Relaxed structures: CoCu5

In CoCu5, a fraction x of the Co atoms was replaced by Ru. Every composition used one cell of 12 atoms with 2 of these sites, and the atoms and the lattice relaxed.

CoCu5 (Pm), spin-polarized, relaxed in r2SCAN:
{"group": "Pm", "cell": {"a": 2.468, "b": 4.183, "c": 6.748, "beta": 100.45}, "sites": [["Co", "1a", 0.9996, 0, 0.9998], ["Cu", "1a", 0.3332, 0, 0.6662], ["Cu", "1a", 0.6654, 0, 0.3307], ["Cu", "1b", 0.2235, 0.5, 0.4473], ["Cu", "1b", 0.5569, 0.5, 0.1135], ["Cu", "1b", 0.8904, 0.5, 0.7805]]}

CoCu5 (Pm), spin-polarized, relaxed in PBEsol:
{"group": "Pm", "cell": {"a": 2.459, "b": 4.138, "c": 6.696, "beta": 100.54}, "sites": [["Co", "1a", 0.9996, 0, 0.9993], ["Cu", "1a", 0.3335, 0, 0.6669], ["Cu", "1a", 0.6649, 0, 0.3296], ["Cu", "1b", 0.2239, 0.5, 0.4478], ["Cu", "1b", 0.5559, 0.5, 0.1119], ["Cu", "1b", 0.8913, 0.5, 0.7824]]}

CoRuCu10 (Cm), spin-polarized, relaxed in HSE12 (doubtful):
{"group": "Cm", "cell": {"a": 5.108, "b": 8.57, "c": 6.828, "beta": 98.45}, "sites": [["Co", "2a", 0.4808, 0, 0.0022], ["Cu", "2a", 0.1541, 0, 0.6638], ["Cu", "2a", 0.1547, 0.5, 0.6692], ["Cu", "2a", 0.3264, 0, 0.3358], ["Cu", "2a", 0.3317, 0.5, 0.3439], ["Cu", "4b", 0.0758, 0.2558, 0.2193], ["Cu", "4b", 0.2298, 0.246, 0.8827], ["Cu", "4b", 0.3969, 0.2484, 0.552], ["Ru", "2a", 0.4783, 0.5, 0.0011]]}

CoRuCu10 (Cm), spin-polarized, relaxed in HSE06:
{"group": "Cm", "cell": {"a": 5.09, "b": 8.545, "c": 6.833, "beta": 98.64}, "sites": [["Co", "2a", 0.4852, 0, 0.0022], ["Cu", "2a", 0.1561, 0, 0.6642], ["Cu", "2a", 0.1561, 0.5, 0.6696], ["Cu", "2a", 0.328, 0, 0.3358], ["Cu", "2a", 0.332, 0.5, 0.3428], ["Cu", "4b", 0.0719, 0.2549, 0.2192], ["Cu", "4b", 0.2282, 0.2461, 0.883], ["Cu", "4b", 0.3954, 0.2489, 0.5517], ["Ru", "2a", 0.4827, 0.5, 0.0018]]}

RuCu5 (Pm), relaxed in r2SCAN:
{"group": "Pm", "cell": {"a": 2.475, "b": 4.266, "c": 6.89, "beta": 100.27}, "sites": [["Cu", "1a", 0.3301, 0, 0.6587], ["Cu", "1a", 0.6691, 0, 0.3371], ["Cu", "1b", 0.2238, 0.5, 0.4489], ["Cu", "1b", 0.5585, 0.5, 0.1175], ["Cu", "1b", 0.8869, 0.5, 0.7765], ["Ru", "1a", 0.0006, 0, 0.9992]]}

RuCu5 (Pm), relaxed in PBEsol:
{"group": "Pm", "cell": {"a": 2.472, "b": 4.246, "c": 6.849, "beta": 100.32}, "sites": [["Cu", "1a", 0.3302, 0, 0.6593], ["Cu", "1a", 0.6691, 0, 0.3372], ["Cu", "1b", 0.2237, 0.5, 0.4486], ["Cu", "1b", 0.5583, 0.5, 0.1169], ["Cu", "1b", 0.8871, 0.5, 0.7766], ["Ru", "1a", 0.0006, 0, 0.9995]]}
